Ag7Al3 (P-1)

The starting structure is a calculated one from the Alexandria database (agm002252926).

PBEsol: plane-wave DFT (our DFT code), gave the structure
PET-MAD-S 1.6: machine-learned potential, relaxed for itself

Computing times, on virtual CPUs of a shared AMD EPYC server
Method | k-points | One run
PBEsol (our DFT code) | 8×6×5 | 77 s on 1 CPU
r2SCAN (VASP) | 8×6×5 | not given
HSE06 (our DFT code) | 8×6×5 | 2.3 min on 8 CPUs
PET-MAD-S 1.6 | n/a | under 1 s on 1 CPU
One run is the wall time to compute the 10-atom cell from scratch, at fixed geometry with those k-points, plus any analysis of its bands, orbitals and charges, which differs between methods.

The relaxed crystal lies within 0.1 Å of the higher symmetry C2/m. In a test of crystals so near a higher symmetry, about one in twenty had stopped over 1 meV per atom short of its minimum. PBEsol: This metal's shear constants change too much with the k-mesh or smearing to give. The density of states is a broadened average over interpolated bands, and can be 20% or more from the value at the Fermi level itself.

The crystal is triclinic (P-1). Its primitive cell in fractional coordinates:
a, b, c = 4.083, 5.639, 7.504 Å; α, β, γ = 76.78°, 74.18°, 90.13°
Al 0 0.5 0
Al 0.1975 0.1146 0.6052
Al 0.8025 0.8854 0.3948
Ag 0 0 0
Ag 0.2028 0.6155 0.5941
Ag 0.7972 0.3845 0.4059
Ag 0.393 0.1821 0.2144
Ag 0.607 0.8179 0.7856
Ag 0.4049 0.688 0.1902
Ag 0.5951 0.312 0.8098

Property | PBEsol | PET-MAD-S 1.6
Formation energy (eV/atom) | −0.101 | −0.017
Volume per atom (Å³) | 16.14 | 16.57
Bulk modulus (GPa) | 118 | 88
Density of states at E_F (states/eV per atom) | 0.24 | n/a
Highest phonon at Γ (cm⁻¹) | 244 | 233

It has no band gap in PBEsol. It has none in HSE06 either. With 11×8×6 k-points in place of 8×6×5, PBEsol gives a density of states at E_F of 0.29 states/eV per atom.

At 0 K, PBEsol finds no imaginary vibration at the zone centre.